Relaxed structures: BaMgAu2Al2

In BaMgAu2Al2, one Ba atom in 9 was replaced by K or La. All runs used one cell of 54 atoms, in which the atoms and the lattice relaxed.

BaMgAu2Al2 (P-3m1), relaxed in r2SCAN+SOC:
{"group": "P-3m1", "cell": {"a": 4.486, "c": 7.924}, "sites": [["Al", "2d", "1/3", "2/3", 0.3282], ["Au", "2d", "1/3", "2/3", 0.677], ["Ba", "1a", 0, 0, 0], ["Mg", "1b", 0, 0, 0.5]]}

BaMgAu2Al2 (P-3m1), relaxed in HSE06:
{"group": "P-3m1", "cell": {"a": 4.518, "c": 7.924}, "sites": [["Al", "2d", "1/3", "2/3", 0.3259], ["Au", "2d", "1/3", "2/3", 0.6748], ["Ba", "1a", 0, 0, 0], ["Mg", "1b", 0, 0, 0.5]]}

K substituting for Ba in BaMgAu2Al2 (P-3m1), 1 in 9, relaxed in r2SCAN:
{"group": "R-3m", "cell": {"a": 13.493, "c": 23.815}, "sites": [["Al", "18h", 0.1107, 0.2214, 0.1105], ["Al", "18h", 0.1108, 0.2215, 0.7747], ["Al", "18h", 0.1109, 0.5555, 0.1092], ["Au", "18h", 0.1104, 0.5552, 0.5564], ["Au", "18h", 0.1107, 0.5553, 0.2255], ["Au", "18h", 0.1109, 0.5554, 0.8934], ["Ba", "6c", 0, 0, 0.334], ["Ba", "18f", 0, 0.3304, 0], ["K", "3a", 0, 0, 0], ["Mg", "3b", 0, 0, 0.5], ["Mg", "6c", 0, 0, 0.1669], ["Mg", "18g", 0, 0.3332, 0.5]]}

K substituting for Ba in BaMgAu2Al2 (P-3m1), 1 in 9, relaxed in PBEsol:
{"group": "R-3m", "cell": {"a": 13.445, "c": 23.437}, "sites": [["Al", "18h", 0.1107, 0.2214, 0.1093], ["Al", "18h", 0.1108, 0.2216, 0.7729], ["Al", "18h", 0.1109, 0.5555, 0.1076], ["Au", "18h", 0.1105, 0.5552, 0.5567], ["Au", "18h", 0.1107, 0.5553, 0.2259], ["Au", "18h", 0.1109, 0.5555, 0.894], ["Ba", "6c", 0, 0, 0.3341], ["Ba", "18f", 0, 0.3307, 0], ["K", "3a", 0, 0, 0], ["Mg", "3b", 0, 0, 0.5], ["Mg", "6c", 0, 0, 0.1673], ["Mg", "18g", 0, 0.3331, 0.5]]}

K substituting for Ba in BaMgAu2Al2 (P-3m1), 1 in 9, relaxed in r2SCAN+SOC:
{"group": "R-3m", "cell": {"a": 13.44, "c": 23.834}, "sites": [["Al", "18h", 0.1107, 0.2213, 0.1105], ["Al", "18h", 0.1108, 0.2216, 0.7747], ["Al", "18h", 0.111, 0.5555, 0.1093], ["Au", "18h", 0.1104, 0.5552, 0.5566], ["Au", "18h", 0.1106, 0.5553, 0.2257], ["Au", "18h", 0.1108, 0.5554, 0.8935], ["Ba", "6c", 0, 0, 0.334], ["Ba", "18f", 0, 0.3303, 0], ["K", "3a", 0, 0, 0], ["Mg", "3b", 0, 0, 0.5], ["Mg", "6c", 0, 0, 0.167], ["Mg", "18g", 0, 0.3332, 0.5]]}

K substituting for Ba in BaMgAu2Al2 (P-3m1), 1 in 9, relaxed in HSE06:
{"group": "R-3m", "cell": {"a": 13.541, "c": 23.836}, "sites": [["Al", "18h", 0.1107, 0.2214, 0.1101], ["Al", "18h", 0.1108, 0.2215, 0.7737], ["Al", "18h", 0.1109, 0.5554, 0.1086], ["Au", "18h", 0.1104, 0.5552, 0.5555], ["Au", "18h", 0.1107, 0.5554, 0.2249], ["Au", "18h", 0.1109, 0.5554, 0.8928], ["Ba", "6c", 0, 0, 0.3341], ["Ba", "18f", 0, 0.3304, 0], ["K", "3a", 0, 0, 0], ["Mg", "3b", 0, 0, 0.5], ["Mg", "6c", 0, 0, 0.1672], ["Mg", "18g", 0, 0.3332, 0.5]]}

La substituting for Ba in BaMgAu2Al2 (P-3m1), 1 in 9, relaxed in r2SCAN:
{"group": "R-3m", "cell": {"a": 13.493, "c": 23.503}, "sites": [["Al", "18h", 0.1095, 0.5548, 0.4457], ["Al", "18h", 0.1104, 0.2209, 0.1043], ["Al", "18h", 0.1107, 0.2215, 0.4424], ["Au", "18h", 0.1102, 0.2205, 0.8973], ["Au", "18h", 0.1106, 0.5553, 0.2264], ["Au", "18h", 0.1109, 0.2217, 0.2225], ["Ba", "6c", 0, 0, 0.3312], ["Ba", "18f", 0, 0.3353, 0], ["La", "3a", 0, 0, 0], ["Mg", "3b", 0, 0, 0.5], ["Mg", "6c", 0, 0, 0.1642], ["Mg", "18g", 0, 0.3325, 0.5]]}

La substituting for Ba in BaMgAu2Al2 (P-3m1), 1 in 9, relaxed in PBEsol:
{"group": "R-3m", "cell": {"a": 13.44, "c": 23.135}, "sites": [["Al", "18h", 0.1098, 0.5549, 0.4443], ["Al", "18h", 0.1105, 0.221, 0.1023], ["Al", "18h", 0.1108, 0.2217, 0.4409], ["Au", "18h", 0.1104, 0.2207, 0.8977], ["Au", "18h", 0.1106, 0.5553, 0.2266], ["Au", "18h", 0.1109, 0.2217, 0.2227], ["Ba", "6c", 0, 0, 0.3311], ["Ba", "18f", 0, 0.3357, 0], ["La", "3a", 0, 0, 0], ["Mg", "3b", 0, 0, 0.5], ["Mg", "6c", 0, 0, 0.1637], ["Mg", "18g", 0, 0.3327, 0.5]]}

La substituting for Ba in BaMgAu2Al2 (P-3m1), 1 in 9, relaxed in r2SCAN+SOC:
{"group": "R-3m", "cell": {"a": 13.447, "c": 23.499}, "sites": [["Al", "18h", 0.1096, 0.5548, 0.4457], ["Al", "18h", 0.1105, 0.221, 0.1046], ["Al", "18h", 0.1108, 0.2216, 0.4426], ["Au", "18h", 0.1102, 0.2204, 0.8973], ["Au", "18h", 0.1107, 0.5553, 0.2266], ["Au", "18h", 0.1109, 0.2217, 0.2228], ["Ba", "6c", 0, 0, 0.3313], ["Ba", "18f", 0, 0.3353, 0], ["La", "3a", 0, 0, 0], ["Mg", "3b", 0, 0, 0.5], ["Mg", "6c", 0, 0, 0.1643], ["Mg", "18g", 0, 0.3325, 0.5]]}

La substituting for Ba in BaMgAu2Al2 (P-3m1), 1 in 9, relaxed in HSE06:
{"group": "R-3m", "cell": {"a": 13.538, "c": 23.488}, "sites": [["Al", "18h", 0.1095, 0.5548, 0.4453], ["Al", "18h", 0.1104, 0.2208, 0.1031], ["Al", "18h", 0.1107, 0.2214, 0.4417], ["Au", "18h", 0.1102, 0.2204, 0.897], ["Au", "18h", 0.1105, 0.5552, 0.226], ["Au", "18h", 0.1108, 0.2216, 0.2217], ["Ba", "6c", 0, 0, 0.3311], ["Ba", "18f", 0, 0.3354, 0], ["La", "3a", 0, 0, 0], ["Mg", "3b", 0, 0, 0.5], ["Mg", "6c", 0, 0, 0.164], ["Mg", "18g", 0, 0.3325, 0.5]]}
